Relaxed structures: SnSiO4

In SnSiO4, every Sn atom was replaced by C, Ti, Zr or Hf. Each began in the structure of SnSiO4, and the atoms and the lattice relaxed within its symmetry.

CSiO4 (C2), unstable to distortion according to a learned potential, relaxed in PBE (VASP):
{"group": "C2", "cell": {"a": 4.465, "b": 7.973, "c": 7.434, "beta": 93.47}, "sites": [["C", "4c", 0.0928, 0.3354, 0.1698], ["O", "2a", 0, 0.4017, 0], ["O", "2b", 0, 0.6704, 0.5], ["O", "4c", 0.1464, 0.2949, 0.7282], ["O", "4c", 0.2094, 0.7023, 0.8434], ["O", "4c", 0.2353, 0.4729, 0.2545], ["Si", "4c", 0.0876, 0.6584, 0.2932]]}

HfSiO4 (C2), relaxed in PBE (VASP):
{"group": "C2", "cell": {"a": 5.84, "b": 10.117, "c": 9.468, "beta": 90.0}, "sites": [["Hf", "4c", 0.005, 0.6667, 0.7947], ["O", "2a", 0, 0.6678, 0], ["O", "2b", 0, 0.3349, 0.5], ["O", "4c", 0.006, 0.485, 0.7298], ["O", "4c", 0.2211, 0.2565, 0.2697], ["O", "4c", 0.2353, 0.2572, 0.7252], ["Si", "4c", 0.005, 0.3333, 0.6712]]}

TiSiO4 (C2), held on the lattice of SnSiO4, relaxed in PBE (VASP):
{"group": "C2", "cell": {"a": 5.319, "b": 9.43, "c": 8.999, "beta": 90.86}, "sites": [["O", "2a", 0, 0.3471, 0], ["O", "2b", 0, 0.6597, 0.5], ["O", "4c", 0.1617, 0.5078, 0.2707], ["O", "4c", 0.1782, 0.7105, 0.7723], ["O", "4c", 0.2055, 0.2781, 0.7016], ["Si", "4c", 0.0693, 0.6641, 0.3257], ["Ti", "4c", 0.0686, 0.3362, 0.1979]]}
